Relaxed structures: Ni2AgSn

Hydrostatic pressure was applied to Ni2AgSn. The atoms and the lattice relaxed at each pressure.

Ni2AgSn (Ama2), relaxed in PBEsol:
{"group": "Ama2", "cell": {"a": 4.383, "b": 9.651, "c": 5.398}, "sites": [["Ag", "4b", 0.25, 0.0792, 0.7672], ["Ni", "4b", 0.25, 0.0773, 0.2488], ["Ni", "4b", 0.25, 0.3271, 0.5025], ["Sn", "4b", 0.25, 0.3315, 0.9814]]}

Ni2AgSn (Ama2), relaxed in HSE06:
{"group": "Ama2", "cell": {"a": 4.448, "b": 9.771, "c": 5.367}, "sites": [["Ag", "4b", 0.25, 0.077, 0.7745], ["Ni", "4b", 0.25, 0.0771, 0.2567], ["Ni", "4b", 0.25, 0.317, 0.4938], ["Sn", "4b", 0.25, 0.3334, 0.975]]}

Ni2AgSn (Ama2), at 2 GPa, relaxed in r2SCAN:
{"group": "Ama2", "cell": {"a": 4.391, "b": 9.676, "c": 5.397}, "sites": [["Ag", "4b", 0.25, 0.0785, 0.7687], ["Ni", "4b", 0.25, 0.0771, 0.2496], ["Ni", "4b", 0.25, 0.3251, 0.5014], ["Sn", "4b", 0.25, 0.3316, 0.9802]]}

Ni2AgSn (Ama2), at 2 GPa, relaxed in PBEsol:
{"group": "Ama2", "cell": {"a": 4.368, "b": 9.607, "c": 5.373}, "sites": [["Ag", "4b", 0.25, 0.0792, 0.7667], ["Ni", "4b", 0.25, 0.0774, 0.2487], ["Ni", "4b", 0.25, 0.3274, 0.5026], ["Sn", "4b", 0.25, 0.3313, 0.982]]}

Ni2AgSn (Ama2), at 2 GPa, relaxed in HSE06:
{"group": "Ama2", "cell": {"a": 4.429, "b": 9.717, "c": 5.345}, "sites": [["Ag", "4b", 0.25, 0.0772, 0.7735], ["Ni", "4b", 0.25, 0.0771, 0.256], ["Ni", "4b", 0.25, 0.318, 0.4946], ["Sn", "4b", 0.25, 0.3332, 0.976]]}

Ni2AgSn (Ama2), at 4 GPa, relaxed in r2SCAN:
{"group": "Ama2", "cell": {"a": 4.376, "b": 9.631, "c": 5.373}, "sites": [["Ag", "4b", 0.25, 0.0786, 0.768], ["Ni", "4b", 0.25, 0.0771, 0.2495], ["Ni", "4b", 0.25, 0.3255, 0.5016], ["Sn", "4b", 0.25, 0.3314, 0.9809]]}

Ni2AgSn (Ama2), at 4 GPa, relaxed in PBEsol:
{"group": "Ama2", "cell": {"a": 4.354, "b": 9.566, "c": 5.349}, "sites": [["Ag", "4b", 0.25, 0.0793, 0.7662], ["Ni", "4b", 0.25, 0.0775, 0.2487], ["Ni", "4b", 0.25, 0.3276, 0.5026], ["Sn", "4b", 0.25, 0.3312, 0.9825]]}

Ni2AgSn (Ama2), at 4 GPa, relaxed in HSE06:
{"group": "Ama2", "cell": {"a": 4.411, "b": 9.665, "c": 5.323}, "sites": [["Ag", "4b", 0.25, 0.0773, 0.7725], ["Ni", "4b", 0.25, 0.0773, 0.2553], ["Ni", "4b", 0.25, 0.319, 0.4953], ["Sn", "4b", 0.25, 0.3329, 0.9769]]}

Ni2AgSn (Ama2), at 6 GPa, relaxed in r2SCAN:
{"group": "Ama2", "cell": {"a": 4.362, "b": 9.59, "c": 5.35}, "sites": [["Ag", "4b", 0.25, 0.0787, 0.7675], ["Ni", "4b", 0.25, 0.0772, 0.2493], ["Ni", "4b", 0.25, 0.3259, 0.5017], ["Sn", "4b", 0.25, 0.3312, 0.9815]]}

Ni2AgSn (Ama2), at 6 GPa, relaxed in PBEsol:
{"group": "Ama2", "cell": {"a": 4.34, "b": 9.528, "c": 5.327}, "sites": [["Ag", "4b", 0.25, 0.0793, 0.7658], ["Ni", "4b", 0.25, 0.0775, 0.2486], ["Ni", "4b", 0.25, 0.3279, 0.5026], ["Sn", "4b", 0.25, 0.3311, 0.983]]}

Ni2AgSn (Ama2), at 6 GPa, relaxed in HSE06:
{"group": "Ama2", "cell": {"a": 4.394, "b": 9.618, "c": 5.304}, "sites": [["Ag", "4b", 0.25, 0.0775, 0.7716], ["Ni", "4b", 0.25, 0.0775, 0.2547], ["Ni", "4b", 0.25, 0.3198, 0.4959], ["Sn", "4b", 0.25, 0.3326, 0.9777]]}

Ni2AgSn (Ama2), at 8 GPa, relaxed in r2SCAN:
{"group": "Ama2", "cell": {"a": 4.348, "b": 9.552, "c": 5.329}, "sites": [["Ag", "4b", 0.25, 0.0788, 0.767], ["Ni", "4b", 0.25, 0.0773, 0.2492], ["Ni", "4b", 0.25, 0.3263, 0.5018], ["Sn", "4b", 0.25, 0.3311, 0.982]]}

Ni2AgSn (Ama2), at 8 GPa, relaxed in PBEsol:
{"group": "Ama2", "cell": {"a": 4.328, "b": 9.492, "c": 5.307}, "sites": [["Ag", "4b", 0.25, 0.0794, 0.7655], ["Ni", "4b", 0.25, 0.0775, 0.2485], ["Ni", "4b", 0.25, 0.3281, 0.5026], ["Sn", "4b", 0.25, 0.331, 0.9834]]}

Ni2AgSn (Ama2), at 8 GPa, relaxed in HSE06:
{"group": "Ama2", "cell": {"a": 4.378, "b": 9.574, "c": 5.285}, "sites": [["Ag", "4b", 0.25, 0.0776, 0.7709], ["Ni", "4b", 0.25, 0.0776, 0.2543], ["Ni", "4b", 0.25, 0.3206, 0.4964], ["Sn", "4b", 0.25, 0.3324, 0.9784]]}
